Relaxed structures: Bi2O2Se

One point defect at a time was put into Bi2O2Se: Bi vacancy; O interstitial. The perfect cell has 25 atoms. Its lattice was held, and the atoms relaxed.

A neutral Bi vacancy in Bi2O2Se (I4/mmm), 25-atom cell, spin-polarized, relaxed in PBEsol (GPAW):
{"group": "I4", "cell": {"a": 8.656, "c": 12.136}, "sites": [["Bi", "2a", 0, 0, 0.2448], ["Bi", "8c", 0.0953, 0.2941, 0.7523], ["Bi", "8c", 0.1096, 0.3012, 0.4519], ["O", "4b", 0, 0.5, 0.3552], ["O", "8c", 0.0929, 0.797, 0.3513], ["O", "8c", 0.1085, 0.7877, 0.8434], ["Se", "2a", 0, 0, 0.6073], ["Se", "8c", 0.0959, 0.2966, 0.0969]]}

A neutral O interstitial in Bi2O2Se (I4/mmm), 25-atom cell, relaxed in PBEsol (GPAW):
{"group": "I4", "cell": {"a": 8.656, "c": 12.136}, "sites": [["Bi", "2a", 0, 0, 0.1506], ["Bi", "2a", 0, 0, 0.4378], ["Bi", "8c", 0.0989, 0.3053, 0.9408], ["Bi", "8c", 0.1005, 0.2941, 0.647], ["O", "2a", 0, 0, 0.7006], ["O", "4b", 0, 0.5, 0.0511], ["O", "8c", 0.0983, 0.7999, 0.5406], ["O", "8c", 0.1026, 0.7998, 0.0474], ["Se", "2a", 0, 0, 0.8481], ["Se", "8c", 0.1062, 0.3013, 0.2954]]}
